Crystal record: PrMnB4 (Pbam)

The starting structure is Materials Project mp-1191805.

Method
VASP relaxed the atoms and the lattice in PBE, with PBE PAW potentials (B, Mn_pv, Pr_3), a 520 eV cutoff, Gaussian smearing of 0.1 eV and 5×2×8 k-points along the computed cell's own vectors. The spins are collinear and spin–orbit coupling is left out, so no moment has an orbital part. An atom's moment is the part within a sphere round it, so the atoms' moments needn't add up to the cell's. In a test, such moments on V to Ni lay typically 0.2 to 0.4 μB from measured ordered moments. In a test, a search of spin orders like the one below ended with antiparallel spins for three in four known antiferromagnets, and with parallel ones for seven in eight ferromagnets.

Computing times, on virtual CPUs of a shared Intel Xeon server
Method | k-points | Work | Runs | Total CPU time
PBE (VASP) | 5×2×8 | 1 cell of 24 atoms, relaxed | 5 | 2.3 h
A total includes any relaxation, mostly from another method's geometry, and further runs for band edges, spin states, other properties or references, whose cells and meshes can differ.

The 4f electrons of Pr are frozen in the core, as in Pr³⁺, so no computed moment includes theirs. By Hund's rules the free ion has 3.2 μB, from spin and orbit together, and a crystal's field can lower that. The PBE formation energy is against the pure elements, each relaxed by the same method, and has no fitted corrections. In a test on known compounds, such values lay typically 0.05 eV per atom from measured enthalpies, and over 0.18 in one case of ten. It doesn't show whether the crystal is stable against other compounds.

Results
Net spin moment of the 24-atom cell, without the 4f electrons of Pr: PBE gives 3.90 μB
Formation energy: PBE gives −0.468 eV/atom
Volume: PBE gives 10.41 Å³ per atom

In PBE the state given has parallel spins, and no gap or one of under 0.1 eV. Its spins started with sizes of 4 μB on Mn. The crystal was first relaxed from a start with parallel spins, and two other patterns of signs were then tried at that geometry. The first state is the one given. The nearest other had antiparallel spins that cancel, and lay 4 meV per atom of Mn above it. So small a difference leaves the true order open. The relaxation kept the symmetry of the atoms and their starting spins. Any distortions of under 0.02 Å were then averaged out.

Structure
The crystal is orthorhombic, Pbam (No. 55), with a = 6.046 Å, b = 11.707 Å, c = 3.529 Å. These and the sites are of the conventional cell, and the computed one has 24 atoms.

Element | Site | Position | Spin moment in PBE, without the 4f electrons of Pr (μB)
B | 4h | 0.2739, 0.3194, 1/2 | −0.02
B | 4h | 0.3565, 0.4672, 1/2 | −0.01
B | 4h | 0.3898, 0.0448, 1/2 | −0.02
B | 4h | 0.4761, 0.1869, 1/2 | −0.02
Mn | 4g | 0.1246, 0.4178, 0 | 1.10
Pr | 4g | 0.1237, 0.1510, 0 | −0.04